Relaxed structures: Sb2SeTe2

One point defect at a time was put into Sb2SeTe2: Se vacancy; Sb-on-Te antisite (3-fold site). The perfect cell has 35 atoms. Its lattice was held, and the atoms relaxed.

A neutral Sb-on-Te antisite (3-fold site) in Sb2SeTe2 (R3m), 35-atom cell, relaxed in PBE+D3(BJ) (VASP):
{"group": "R3", "cell": {"a": 11.099, "c": 29.064}, "sites": [["Sb", "3a", 0, 0, 0.1193], ["Sb", "3a", 0, 0, 0.3146], ["Sb", "3a", 0, 0, 0.9137], ["Sb", "9b", 0.046, 0.8154, 0.9753], ["Sb", "9b", 0.051, 0.8098, 0.7853], ["Sb", "9b", 0.1416, 0.431, 0.1172], ["Sb", "9b", 0.1421, 0.4282, 0.315], ["Se", "3a", 0, 0, 0.5029], ["Se", "9b", 0.0459, 0.809, 0.17], ["Se", "9b", 0.1443, 0.4301, 0.504], ["Te", "3a", 0, 0, 0.7177], ["Te", "9b", 0.0466, 0.8085, 0.385], ["Te", "9b", 0.0472, 0.8109, 0.5872], ["Te", "9b", 0.1426, 0.4299, 0.9205], ["Te", "9b", 0.1435, 0.4297, 0.7177]]}
